Relaxed structures: MgZn2SSe2

Films of MgZn2SSe2 with (100) faces were cut to different thicknesses. Each has the bulk's composition, and bare surfaces. Indices refer to the conventional cell of the ordered crystal (I-4m2). The in-plane lattice was held at the bulk's, and all atoms relaxed.

MgZn2SSe2 (I-4m2), relaxed in HSE06:
{"group": "I-4m2", "cell": {"a": 4.014, "c": 17.165}, "sites": [["Mg", "2a", 0, 0, 0], ["S", "2d", 0, 0.5, 0.75], ["Se", "4f", 0, 0.5, 0.0916], ["Zn", "4e", 0, 0, 0.3249]]}

The (100) surface of MgZn2SSe2 (I-4m2), 4.0 Å film, relaxed in HSE06:
12
Lattice="4.0139 0 0 0 17.1654 0 0 0 14.9855" pbc="T T F"
Se 0 7.634 5.558
Se 0 1.285 6.158
Zn 2.007 2.506 6.635
Zn 0 5.55 6.698
Mg 2.007 8.428 6.781
S 2.007 4.636 7.372
S 0 13.219 7.613
Mg 0 17.011 8.205
Zn 2.007 14.133 8.288
Zn 0 11.089 8.35
Se 2.007 9.868 8.828
Se 2.007 16.216 9.428

The (100) surface of MgZn2SSe2 (I-4m2), 4.0 Å film, relaxed in PBEsol:
12
Lattice="3.9708 0 0 0 17.0592 0 0 0 14.9855" pbc="T T F"
Se 0 7.558 5.558
Se 0 1.308 6.139
Zn 1.985 2.509 6.668
Zn 0 5.514 6.728
Mg 1.985 8.353 6.824
S 1.985 4.612 7.421
S 0 13.142 7.564
Mg 0 16.882 8.162
Zn 0 11.039 8.317
Zn 1.985 14.044 8.258
Se 1.985 9.838 8.846
Se 1.985 16.087 9.428

The (100) surface of MgZn2SSe2 (I-4m2), 4.0 Å film, relaxed in r2SCAN:
12
Lattice="3.9951 0 0 0 17.0895 0 0 0 14.9855" pbc="T T F"
Se 0 7.58 5.57
Se 0 1.303 6.158
Zn 1.998 2.506 6.656
Zn 0 5.522 6.726
Mg 1.998 8.378 6.8
S 1.998 4.618 7.405
S 0 13.163 7.581
Mg 0 16.923 8.185
Zn 0 11.051 8.329
Zn 1.998 14.066 8.26
Se 1.998 9.848 8.828
Se 1.998 16.125 9.416

The (100) surface of MgZn2SSe2 (I-4m2), 6.0 Å film, relaxed in HSE06:
18
Lattice="4.0139 0 0 0 17.1654 0 0 0 16.9709" pbc="T T F"
Se 0 1.64 6.306
Se 0 6.997 6.301
S 0 12.915 6.465
Mg 2.007 8.356 6.747
Zn 2.007 2.801 6.902
Zn 2.007 13.961 6.878
Mg 0 0.247 8.485
S 2.007 4.486 8.485
Zn 0 5.83 8.485
Se 2.007 10.223 8.485
Zn 0 11.698 8.485
Se 2.007 15.791 8.485
Zn 2.007 2.801 10.069
Zn 2.007 13.961 10.093
Mg 2.007 8.356 10.224
S 0 12.915 10.506
Se 0 1.64 10.665
Se 0 6.997 10.669

The (100) surface of MgZn2SSe2 (I-4m2), 6.0 Å film, relaxed in PBEsol:
18
Lattice="3.9708 0 0 0 17.0592 0 0 0 16.9709" pbc="T T F"
Se 0 1.653 6.302
Se 0 6.913 6.299
S 0 12.821 6.472
Mg 1.985 8.299 6.768
Zn 1.985 13.85 6.928
Zn 1.985 2.787 6.954
Mg 0 0.275 8.485
S 1.985 4.484 8.485
Zn 0 5.811 8.485
Se 1.985 10.185 8.485
Zn 0 11.647 8.485
Se 1.985 15.69 8.485
Zn 1.985 2.787 10.017
Zn 1.985 13.85 10.042
Mg 1.985 8.299 10.203
S 0 12.821 10.499
Se 0 1.653 10.669
Se 0 6.913 10.672

The (100) surface of MgZn2SSe2 (I-4m2), 6.0 Å film, relaxed in r2SCAN:
18
Lattice="3.9951 0 0 0 17.0895 0 0 0 16.9709" pbc="T T F"
Se 0 1.652 6.311
Se 0 6.951 6.302
S 0 12.851 6.472
Mg 1.998 8.319 6.743
Zn 1.998 2.794 6.928
Zn 1.998 13.881 6.906
Mg 0 0.254 8.485
S 1.998 4.481 8.485
Zn 0 5.813 8.485
Se 1.998 10.182 8.485
Zn 0 11.648 8.485
Se 1.998 15.717 8.485
Zn 1.998 2.794 10.043
Zn 1.998 13.881 10.065
Mg 1.998 8.319 10.228
S 0 12.851 10.499
Se 0 1.652 10.66
Se 0 6.951 10.669

The (100) surface of MgZn2SSe2 (I-4m2), 7.9 Å film, relaxed in HSE06:
24
Lattice="4.0139 0 0 0 17.1654 0 0 0 18.9564" pbc="T T F"
Se 0 1.742 6.222
Se 0 6.925 6.288
S 0 12.902 6.426
Mg 2.007 8.224 6.928
Zn 2.007 13.91 6.931
Zn 2.007 2.805 6.99
Mg 0 0.175 8.228
Zn 0 5.721 8.393
Zn 0 11.633 8.37
Se 2.007 10.184 8.527
Se 2.007 15.764 8.478
S 2.007 4.425 8.619
S 0 13.008 10.338
Se 0 1.601 10.43
Se 0 7.182 10.478
Zn 2.007 3.051 10.587
Zn 2.007 14.303 10.563
Mg 2.007 8.757 10.728
Zn 0 5.327 12.026
Zn 0 11.388 11.966
Mg 0 16.807 12.029
S 2.007 4.32 12.531
Se 2.007 10.325 12.734
Se 2.007 15.508 12.668

The (100) surface of MgZn2SSe2 (I-4m2), 7.9 Å film, relaxed in PBEsol:
24
Lattice="3.9708 0 0 0 17.0592 0 0 0 18.9564" pbc="T T F"
Se 0 1.753 6.215
Se 0 6.84 6.281
S 0 12.833 6.46
Zn 1.985 2.781 7.032
Mg 1.985 8.137 7.002
Zn 1.985 13.814 7.012
Mg 0 0.196 8.227
Zn 0 5.673 8.378
Zn 0 11.583 8.388
Se 1.985 10.149 8.54
Se 1.985 15.665 8.53
S 1.985 4.402 8.624
S 0 12.932 10.333
Se 0 1.62 10.416
Se 0 7.135 10.426
Zn 1.985 3.053 10.568
Zn 1.985 14.203 10.578
Mg 1.985 8.726 10.73
Zn 0 5.284 11.944
Zn 0 11.311 11.925
Mg 0 16.666 11.955
S 1.985 4.303 12.497
Se 1.985 10.283 12.742
Se 1.985 15.37 12.675

The (100) surface of MgZn2SSe2 (I-4m2), 7.9 Å film, relaxed in r2SCAN:
24
Lattice="3.9951 0 0 0 17.0895 0 0 0 18.9564" pbc="T T F"
Se 0 1.756 6.23
Se 0 6.87 6.293
S 0 12.845 6.439
Mg 1.998 8.178 6.932
Zn 1.998 2.799 7.01
Zn 1.998 13.833 6.964
Mg 0 0.183 8.232
Zn 0 5.693 8.398
Zn 0 11.588 8.378
Se 1.998 10.145 8.522
Se 1.998 15.692 8.485
S 1.998 4.409 8.628
S 0 12.954 10.329
Se 0 1.6 10.434
Se 0 7.148 10.471
Zn 1.998 3.044 10.579
Zn 1.998 14.238 10.558
Mg 1.998 8.727 10.725
Zn 0 11.344 11.946
Zn 0 5.288 11.992
Mg 0 16.722 12.024
S 1.998 4.3 12.517
Se 1.998 10.301 12.726
Se 1.998 15.414 12.664

The (100) surface of MgZn2SSe2 (I-4m2), 9.9 Å film, relaxed in HSE06:
30
Lattice="4.0139 0 0 0 17.1654 0 0 0 20.9419" pbc="T T F"
Se 0 1.639 6.253
Se 0 6.916 6.254
S 0 12.877 6.464
Mg 2.007 8.243 6.806
Zn 2.007 13.89 6.912
Zn 2.007 2.735 6.964
Mg 0 0.149 8.329
Zn 0 5.712 8.378
Se 2.007 10.2 8.414
S 2.007 4.415 8.531
Zn 0 11.652 8.453
Se 2.007 15.731 8.465
Se 0 1.616 10.471
Zn 2.007 3.08 10.471
Se 0 7.104 10.471
Mg 2.007 8.681 10.471
S 0 12.945 10.471
Zn 2.007 14.279 10.471
S 2.007 4.415 12.411
Se 2.007 10.2 12.528
Zn 0 11.652 12.489
Se 2.007 15.731 12.477
Mg 0 0.149 12.613
Zn 0 5.712 12.563
Zn 2.007 2.735 13.978
Zn 2.007 13.89 14.03
Mg 2.007 8.243 14.136
S 0 12.877 14.477
Se 0 1.639 14.689
Se 0 6.916 14.688

The (100) surface of MgZn2SSe2 (I-4m2), 9.9 Å film, relaxed in PBEsol:
30
Lattice="3.9708 0 0 0 17.0592 0 0 0 20.9419" pbc="T T F"
Se 0 1.659 6.267
Se 0 6.82 6.273
S 0 12.787 6.493
Mg 1.985 8.161 6.872
Zn 1.985 2.72 7.032
Zn 1.985 13.781 6.98
Mg 0 0.166 8.338
Zn 0 5.674 8.401
Se 1.985 10.165 8.424
Zn 0 11.601 8.478
Se 1.985 15.624 8.493
S 1.985 4.399 8.562
Se 0 1.629 10.471
Zn 1.985 3.073 10.471
Se 0 7.048 10.471
Mg 1.985 8.647 10.471
S 0 12.87 10.471
Zn 1.985 14.183 10.471
S 1.985 4.399 12.38
Se 1.985 15.624 12.449
Zn 0 5.674 12.541
Se 1.985 10.165 12.518
Zn 0 11.601 12.464
Mg 0 0.166 12.604
Zn 1.985 2.72 13.91
Zn 1.985 13.781 13.962
Mg 1.985 8.161 14.07
S 0 12.787 14.448
Se 0 1.659 14.675
Se 0 6.82 14.669

The (100) surface of MgZn2SSe2 (I-4m2), 9.9 Å film, relaxed in r2SCAN:
30
Lattice="3.9951 0 0 0 17.0895 0 0 0 20.9419" pbc="T T F"
Se 0 1.654 6.264
Se 0 6.861 6.267
S 0 12.818 6.481
Mg 1.998 8.197 6.816
Zn 1.998 13.813 6.949
Zn 1.998 2.73 6.992
Mg 0 0.155 8.332
Zn 0 5.684 8.392
Se 1.998 10.163 8.416
S 1.998 4.4 8.547
Zn 0 11.607 8.463
Se 1.998 15.657 8.477
Se 0 1.618 10.471
Zn 1.998 3.071 10.471
Se 0 7.069 10.471
Mg 1.998 8.649 10.471
S 0 12.887 10.471
Zn 1.998 14.211 10.471
S 1.998 4.4 12.395
Se 1.998 10.163 12.526
Zn 0 11.607 12.479
Se 1.998 15.657 12.465
Mg 0 0.155 12.61
Zn 0 5.684 12.55
Zn 1.998 2.73 13.95
Zn 1.998 13.813 13.993
Mg 1.998 8.197 14.126
S 0 12.818 14.461
Se 0 1.654 14.678
Se 0 6.861 14.675
